Relaxed structures: ScSb

One point defect at a time was put into ScSb: Sb interstitial; Ar interstitial. The perfect cell has 32 atoms. Its lattice was held, and the atoms relaxed.

A neutral Sb interstitial in ScSb (P63/mmc), 32-atom cell, relaxed in r2SCAN:
{"group": "P-6m2", "cell": {"a": 8.319, "c": 13.726}, "sites": [["Sb", "1b", 0, 0, 0.5], ["Sb", "1d", "1/3", "2/3", 0.5], ["Sb", "1e", "2/3", "1/3", 0], ["Sb", "2g", 0, 0, 0.2419], ["Sb", "3j", 0.1658, 0.3316, 0], ["Sb", "3k", 0.392, 0.196, 0.5], ["Sb", "6n", 0.0085, 0.5043, 0.245], ["Sc", "2h", "1/3", "2/3", 0.123], ["Sc", "2i", "2/3", "1/3", 0.3468], ["Sc", "6n", 0.1664, 0.3328, 0.3694], ["Sc", "6n", 0.334, 0.167, 0.1255]]}

A neutral Sb interstitial in ScSb (P63/mmc), 32-atom cell, relaxed in PBEsol:
{"group": "P-6m2", "cell": {"a": 8.198, "c": 13.593}, "sites": [["Sb", "1b", 0, 0, 0.5], ["Sb", "1c", "1/3", "2/3", 0], ["Sb", "1f", "2/3", "1/3", 0.5], ["Sb", "2i", "2/3", "1/3", 0.2423], ["Sb", "3j", 0.3365, 0.1682, 0], ["Sb", "3k", 0.062, 0.531, 0.5], ["Sb", "6n", 0.1614, 0.3228, 0.2446], ["Sc", "2g", 0, 0, 0.1219], ["Sc", "2h", "1/3", "2/3", 0.3443], ["Sc", "6n", 0.0014, 0.5007, 0.1259], ["Sc", "6n", 0.3344, 0.1672, 0.3697]]}

A neutral Ar interstitial in ScSb (P63/mmc), 32-atom cell, relaxed in r2SCAN:
{"group": "P3m1", "cell": {"a": 8.319, "c": 13.726}, "sites": [["Ar", "1c", "2/3", "1/3", 0.5716], ["Sb", "1a", 0, 0, 0.2474], ["Sb", "1b", "1/3", "2/3", 0.0056], ["Sb", "1b", "1/3", "2/3", 0.4981], ["Sb", "1c", "2/3", "1/3", 0.7794], ["Sb", "3d", 0.1674, 0.3347, 0.7524], ["Sb", "3d", 0.2992, 0.1496, 0.4893], ["Sb", "3d", 0.3317, 0.1658, 0.0005], ["Sb", "3d", 0.5012, 0.0024, 0.2455], ["Sc", "1a", 0, 0, 0.626], ["Sc", "1a", 0, 0, 0.8791], ["Sc", "1c", "2/3", "1/3", 0.121], ["Sc", "1c", "2/3", "1/3", 0.3741], ["Sc", "3d", 0.0074, 0.5037, 0.8832], ["Sc", "3d", 0.0147, 0.5073, 0.6253], ["Sc", "3d", 0.1645, 0.3289, 0.1209], ["Sc", "3d", 0.1703, 0.3406, 0.3701]]}

A neutral Ar interstitial in ScSb (P63/mmc), 32-atom cell, relaxed in PBEsol:
{"group": "P3m1", "cell": {"a": 8.198, "c": 13.593}, "sites": [["Ar", "1c", "2/3", "1/3", 0.5663], ["Sb", "1a", 0, 0, 0.2497], ["Sb", "1b", "1/3", "2/3", 0.0066], ["Sb", "1b", "1/3", "2/3", 0.4999], ["Sb", "1c", "2/3", "1/3", 0.7754], ["Sb", "3d", 0.1676, 0.3351, 0.7534], ["Sb", "3d", 0.2948, 0.1474, 0.4892], ["Sb", "3d", 0.3327, 0.1663, 0.0002], ["Sb", "3d", 0.5015, 0.003, 0.2447], ["Sc", "1a", 0, 0, 0.6294], ["Sc", "1a", 0, 0, 0.8798], ["Sc", "1c", "2/3", "1/3", 0.1204], ["Sc", "1c", "2/3", "1/3", 0.3746], ["Sc", "3d", 0.008, 0.504, 0.8833], ["Sc", "3d", 0.0109, 0.5054, 0.6255], ["Sc", "3d", 0.1637, 0.3275, 0.1209], ["Sc", "3d", 0.1729, 0.3458, 0.3701]]}
